Relaxed structures: Cd3Sn2MgO6

In Cd3Sn2MgO6, every Sn atom was replaced by Cu or Ge. Each began in the structure of Cd3Sn2MgO6, and the atoms and the lattice relaxed within its symmetry.

Cd3Sn2MgO6 (P4mm), unstable to distortion according to a learned potential, relaxed in rVV10 (VASP):
{"group": "P4mm", "cell": {"a": 4.148, "c": 11.763}, "sites": [["Cd", "1a", 0, 0, 0.0467], ["Cd", "1a", 0, 0, 0.746], ["Cd", "1b", 0.5, 0.5, 0.9128], ["Mg", "1b", 0.5, 0.5, 0.6486], ["O", "2c", 0, 0.5, 0.336], ["O", "2c", 0, 0.5, 0.6708], ["O", "2c", 0, 0.5, 0.9773], ["Sn", "1a", 0, 0, 0.4322], ["Sn", "1b", 0.5, 0.5, 0.2455]]}

Cd3Ge2MgO6 (P4mm), held on the lattice of Cd3Sn2MgO6, relaxed in rVV10 (VASP):
{"group": "P4mm", "cell": {"a": 4.148, "c": 11.761}, "sites": [["Cd", "1a", 0, 0, 0.0564], ["Cd", "1a", 0, 0, 0.738], ["Cd", "1b", 0.5, 0.5, 0.9223], ["Ge", "1a", 0, 0, 0.4071], ["Ge", "1b", 0.5, 0.5, 0.2608], ["Mg", "1b", 0.5, 0.5, 0.6428], ["O", "2c", 0, 0.5, 0.3322], ["O", "2c", 0, 0.5, 0.6668], ["O", "2c", 0, 0.5, 0.9873]]}
